Relaxed structures from a DFT study of Ge (Fd-3m) with Sb on 1.85% of the Ge sites (8.1×10²⁰ cm⁻³); periodic array of neutral dopants, at the undoped r2SCAN lattice

They can include metastable forms, forms that only their symmetry keeps from distorting, and reference structures, such as a clean host or a free molecule. Many lattices were held, and may come from another functional.

A doped cell (Ge53Sb), relaxed in r2SCAN on the undoped crystal's lattice:
{"group": "F-43m", "cell": {"a": 17.029}, "sites": [["Ge", "4a", 0, 0, 0], ["Ge", "16e", 0.0832, 0.0832, 0.9168], ["Ge", "16e", 0.0836, 0.0836, 0.5836], ["Ge", "16e", 0.1611, 0.1611, 0.3389], ["Ge", "16e", 0.1667, 0.1667, 0.6667], ["Ge", "24f", 0, 0, 0.3338], ["Ge", "24g", 0.0838, 0.25, 0.75], ["Ge", "48h", 0.0006, 0.1668, 0.8332], ["Ge", "48h", 0.082, 0.082, 0.2489], ["Sb", "4c", 0.25, 0.25, 0.25]]}
